Relaxed structures: Na2MoO4

In Na2MoO4, every Na atom was replaced by Li, K or Rb. Each began in the structure of Na2MoO4, and the atoms and the lattice relaxed within its symmetry.

Na2MoO4 (Fd-3m), relaxed in LDA (Quantum ESPRESSO):
{"group": "Fd-3m", "origin": 2, "cell": {"a": 8.926}, "sites": [["Mo", "8a", 0.125, 0.125, 0.125], ["Na", "16d", 0, 0, 0.5], ["O", "32e", 0.0107, 0.0107, 0.2393]]}

Na2MoO4 (Fd-3m), relaxed in PBE (SIESTA):
{"group": "Fd-3m", "origin": 2, "cell": {"a": 9.23}, "sites": [["Mo", "8a", 0.125, 0.125, 0.125], ["Na", "16d", 0, 0, 0.5], ["O", "32e", 0.0127, 0.0127, 0.2373]]}

Li2MoO4 (Fd-3m), relaxed in PBE (SIESTA):
{"group": "Fd-3m", "origin": 2, "cell": {"a": 8.54}, "sites": [["Li", "16d", 0, 0, 0.5], ["Mo", "8a", 0.125, 0.125, 0.125], ["O", "32e", 0.0037, 0.0037, 0.2463]]}

K2MoO4 (Fd-3m), relaxed in PBE (SIESTA):
{"group": "Fd-3m", "origin": 2, "cell": {"a": 10.063}, "sites": [["K", "16d", 0, 0, 0.5], ["Mo", "8a", 0.125, 0.125, 0.125], ["O", "32e", 0.0219, 0.0219, 0.2281]]}

Rb2MoO4 (Fd-3m), relaxed in LDA (Quantum ESPRESSO):
{"group": "Fd-3m", "origin": 2, "cell": {"a": 10.054}, "sites": [["Mo", "8a", 0.125, 0.125, 0.125], ["O", "32e", 0.0234, 0.0234, 0.2266], ["Rb", "16d", 0, 0, 0.5]]}

Rb2MoO4 (Fd-3m), relaxed in PBE (SIESTA):
{"group": "Fd-3m", "origin": 2, "cell": {"a": 10.454}, "sites": [["Mo", "8a", 0.125, 0.125, 0.125], ["O", "32e", 0.0257, 0.0257, 0.2243], ["Rb", "16d", 0, 0, 0.5]]}
